Orthorhombic CuGe3As4 from first principles

The starting structure is a calculated one from the Alexandria database (agm003555276).

Method
Structure relaxed by r2SCAN in our DFT code. Relaxed separately: PBEsol (our DFT code) and the machine-learned potential PET-OMat-S.

Computing times, on virtual CPUs of a shared AMD EPYC server
Method | k-points | One run
r2SCAN (our DFT code) | 4×5×5 | 1.9 min on 2 CPUs
r2SCAN (VASP) | 4×5×5 | not given
PBEsol (our DFT code) | 4×5×5 | 2.6 min on 1 CPU
SCAN+rVV10 (VASP) | 4×5×5 | not given
r2SCAN+D3(BJ)-ATM (our DFT code) | 4×5×5 | 6 min on 6 CPUs
HSE06 (our DFT code) | 4×5×5 | 4.3 min on 12 CPUs
PET-OMat-S | n/a | under 1 s on 1 CPU
One run is the wall time to compute the 16-atom cell from scratch, at fixed geometry with those k-points, plus any analysis of its bands, orbitals and charges, which differs between methods.

The density of states is a broadened average over interpolated bands, and can be 20% or more from the value at the Fermi level itself.

Structure
The crystal is orthorhombic, Pmn21 (No. 31), with a = 8.233 Å, b = 6.736 Å, c = 6.516 Å. Its sites are Cu 2a (0, 0.832, 0); Ge 2a (0, 0.179, 0.497), 4b (0.248, 0.670, 0.496); As 2a (0, 0.835, 0.361), 2a (0, 0.162, 0.879), 4b (0.261, 0.322, 0.378).

Stability
At 0 K, PBEsol finds no imaginary vibration at the zone centre.

Properties
Formation energy (eV/atom): r2SCAN gives 0.009, PBEsol gives 0.044, PET-OMat-S gives 0.008
Volume per atom (Å³): r2SCAN gives 22.58, PBEsol gives 22.40, PET-OMat-S gives 23.74
Bulk modulus (GPa): PBEsol gives 66, PET-OMat-S gives 56
Density of states within 0.4 eV of E_F (states/eV per atom): r2SCAN gives 0.35, PBEsol gives 0.37
Highest phonon at Γ (cm⁻¹): PBEsol gives 256, PET-OMat-S gives 246

It has no band gap in r2SCAN. It has none in HSE06 either.